Cs4Br3Cl (Im-3m)

This crystal was modelled from CsBr (Pm-3m) by replacing 25% of the Br by Cl in an ordered pattern.

How was it computed?
The geometry is from PBEsol (VASP, 450 eV cutoff) under symmetry constraints. Single-point runs followed with the hybrid HSE06@PBE (GPAW).

Computing times, on virtual CPUs of a shared server
Method | k-points | One run
PBEsol (VASP) | 4×4×4 | not given
HSE06@PBE (GPAW) | 2×2×2 | 46 s on 2 CPUs
One run is the wall time to compute the 8-atom cell from scratch, at fixed geometry with those k-points, plus any analysis of its bands, orbitals and charges, which differs between methods.

The formation energy's elemental references include the Br2 molecule.

Where are the atoms?
Cubic, Im-3m (No. 229), with a = 8.415 Å
Cl 2a (0, 0, 0)
Br 6b (0, 0, 1/2)
Cs 8c (1/4, 1/4, 1/4)

What is known of its stability?
At 0 K, PBEsol finds no imaginary vibration at the zone centre. Its PBEsol energy of mixing from CsBr and CsCl in the Pm-3m structure is +5 meV/atom.

What does the calculation predict?
Property | Method and value
Band gap (eV) | PBEsol gives 4.54, HSE06@PBE gives 5.87
Formation energy (eV/atom) | PBEsol gives −1.916
Volume per atom (Å³) | PBEsol gives 37.24
Mean static permittivity | PBEsol gives 8.9
Bulk modulus (GPa) | PBEsol gives 16
Harmonic-mean electron mass (m_e) | PBEsol gives 0.304
Harmonic-mean hole mass (m_e) | PBEsol gives 1.02
Mean electronic permittivity | PBEsol gives 3.13
Shear modulus (GPa) | PBEsol gives 10
Debye temperature from elasticity (K) | PBEsol gives 146

In PBEsol the gap is direct in this ordered cell; the valence edge is mainly Br p; the conduction edge is mainly Cs s and Br s.